Relaxed structures: Pd2Te2SeS

In Pd2Te2SeS, every Pd atom was replaced by Sn or Pt. Each began in the structure of Pd2Te2SeS, and the atoms and the lattice relaxed within its symmetry.

Pd2Te2SeS (Pm), relaxed in r2SCAN (our DFT code):
{"group": "Pm", "cell": {"a": 5.001, "b": 3.881, "c": 6.713, "beta": 90.19}, "sites": [["Pd", "1a", 0.0101, 0, 0.6608], ["Pd", "1b", 0.0172, 0.5, 0.1724], ["S", "1a", 0.245, 0, 0.3364], ["Se", "1b", 0.2706, 0.5, 0.8299], ["Te", "1a", 0.7404, 0, 0.9995], ["Te", "1b", 0.7166, 0.5, 0.501]]}

Pd2Te2SeS (Pm), relaxed in PBEsol (our DFT code):
{"group": "Pm", "cell": {"a": 4.815, "b": 3.854, "c": 6.67, "beta": 90.51}, "sites": [["Pd", "1a", 0.0116, 0, 0.6601], ["Pd", "1b", 0.0206, 0.5, 0.1732], ["S", "1a", 0.2538, 0, 0.3373], ["Se", "1b", 0.274, 0.5, 0.8329], ["Te", "1a", 0.7322, 0, 0.9988], ["Te", "1b", 0.7078, 0.5, 0.4978]]}

Pd2Te2SeS (Pm), relaxed in AM05 (VASP):
{"group": "Pm", "cell": {"a": 4.822, "b": 3.854, "c": 6.669, "beta": 90.55}, "sites": [["Pd", "1a", 0.0116, 0, 0.66], ["Pd", "1b", 0.0203, 0.5, 0.1733], ["S", "1a", 0.251, 0, 0.3376], ["Se", "1b", 0.2734, 0.5, 0.8327], ["Te", "1a", 0.7344, 0, 0.9982], ["Te", "1b", 0.7092, 0.5, 0.4982]]}

Pd2Te2SeS (Pm), relaxed in MS1 (VASP):
{"group": "Pm", "cell": {"a": 4.922, "b": 3.864, "c": 6.686, "beta": 90.3}, "sites": [["Pd", "1a", 0.0103, 0, 0.661], ["Pd", "1b", 0.0156, 0.5, 0.1721], ["S", "1a", 0.2479, 0, 0.3366], ["Se", "1b", 0.2707, 0.5, 0.8314], ["Te", "1a", 0.7394, 0, 0.998], ["Te", "1b", 0.7162, 0.5, 0.5009]]}

Pd2Te2SeS (Pm), relaxed in LDA (SIESTA):
{"group": "Pm", "cell": {"a": 4.828, "b": 3.823, "c": 6.62, "beta": 90.47}, "sites": [["Pd", "1a", 0.0122, 0, 0.6588], ["Pd", "1b", 0.0244, 0.5, 0.1746], ["S", "1a", 0.255, 0, 0.3374], ["Se", "1b", 0.2763, 0.5, 0.8324], ["Te", "1a", 0.7291, 0, 0.0002], ["Te", "1b", 0.703, 0.5, 0.4966]]}

Sn2Te2SeS (Pm), relaxed in r2SCAN (our DFT code):
{"group": "Pm", "cell": {"a": 6.664, "b": 3.955, "c": 6.834, "beta": 90.03}, "sites": [["S", "1a", 0.2262, 0, 0.6654], ["Se", "1b", 0.2493, 0.5, 0.1678], ["Sn", "1a", 0.0147, 0, 0.3365], ["Sn", "1b", 0.0162, 0.5, 0.8306], ["Te", "1a", 0.7482, 0, 0.9992], ["Te", "1b", 0.7454, 0.5, 0.5005]]}

Sn2Te2SeS (Pm), relaxed in PBEsol (our DFT code):
{"group": "Pm", "cell": {"a": 6.323, "b": 3.861, "c": 6.748, "beta": 90.03}, "sites": [["S", "1a", 0.2466, 0, 0.3376], ["Se", "1b", 0.2692, 0.5, 0.8314], ["Sn", "1a", 0.0133, 0, 0.6644], ["Sn", "1b", 0.0251, 0.5, 0.1702], ["Te", "1a", 0.7245, 0, 0.0035], ["Te", "1b", 0.7212, 0.5, 0.4928]]}

Sn2Te2SeS (Pm), relaxed in AM05 (VASP):
{"group": "Pm", "cell": {"a": 6.736, "b": 3.869, "c": 6.828, "beta": 90.16}, "sites": [["S", "1a", 0.3348, 0, 0.2248], ["Se", "1b", 0.8338, 0.5, 0.2485], ["Sn", "1a", 0.6642, 0, 0.0169], ["Sn", "1b", 0.1697, 0.5, 0.0189], ["Te", "1a", 0.9999, 0, 0.7463], ["Te", "1b", 0.4975, 0.5, 0.7446]]}

Pt2Te2SeS (Pm), relaxed in r2SCAN (our DFT code):
{"group": "Pm", "cell": {"a": 5.324, "b": 3.864, "c": 6.69, "beta": 90.22}, "sites": [["Pt", "1a", 0.0091, 0, 0.6622], ["Pt", "1b", 0.014, 0.5, 0.1711], ["S", "1a", 0.2288, 0, 0.3365], ["Se", "1b", 0.2537, 0.5, 0.8314], ["Te", "1a", 0.7554, 0, 0.9995], ["Te", "1b", 0.7391, 0.5, 0.4993]]}

Pt2Te2SeS (Pm), relaxed in PBEsol (our DFT code) (doubtful: it relaxed to a cell whose proportions differ from the given one's by over 8%):
{"group": "Pm", "cell": {"a": 4.886, "b": 3.871, "c": 6.699, "beta": 90.25}, "sites": [["Pt", "1a", 0.011, 0, 0.6614], ["Pt", "1b", 0.0177, 0.5, 0.1719], ["S", "1a", 0.2449, 0, 0.3363], ["Se", "1b", 0.2696, 0.5, 0.8316], ["Te", "1a", 0.7383, 0, 0.9995], ["Te", "1b", 0.7185, 0.5, 0.4992]]}

Pt2Te2SeS (Pm), relaxed in AM05 (VASP):
{"group": "Pm", "cell": {"a": 4.933, "b": 3.865, "c": 6.69, "beta": 90.26}, "sites": [["Pt", "1a", 0.0112, 0, 0.6614], ["Pt", "1b", 0.0172, 0.5, 0.172], ["S", "1a", 0.2401, 0, 0.3365], ["Se", "1b", 0.2672, 0.5, 0.8314], ["Te", "1a", 0.7423, 0, 0.999], ["Te", "1b", 0.7221, 0.5, 0.4998]]}

Pt2Te2SeS (Pm), relaxed in MS1 (VASP):
{"group": "Pm", "cell": {"a": 5.232, "b": 3.854, "c": 6.674, "beta": 90.2}, "sites": [["Pt", "1a", 0.0099, 0, 0.6623], ["Pt", "1b", 0.0135, 0.5, 0.171], ["S", "1a", 0.228, 0, 0.3362], ["Se", "1b", 0.2533, 0.5, 0.8316], ["Te", "1a", 0.756, 0, 0.9987], ["Te", "1b", 0.7392, 0.5, 0.5003]]}

Pt2Te2SeS (Pm), relaxed in LDA (SIESTA) (doubtful: it relaxed to a cell whose proportions differ from the given one's by over 8%):
{"group": "Pm", "cell": {"a": 4.885, "b": 3.845, "c": 6.659, "beta": 90.28}, "sites": [["Pt", "1a", 0.0123, 0, 0.6595], ["Pt", "1b", 0.0224, 0.5, 0.1739], ["S", "1a", 0.2461, 0, 0.337], ["Se", "1b", 0.2723, 0.5, 0.8313], ["Te", "1a", 0.7353, 0, 0.0003], ["Te", "1b", 0.7116, 0.5, 0.4981]]}
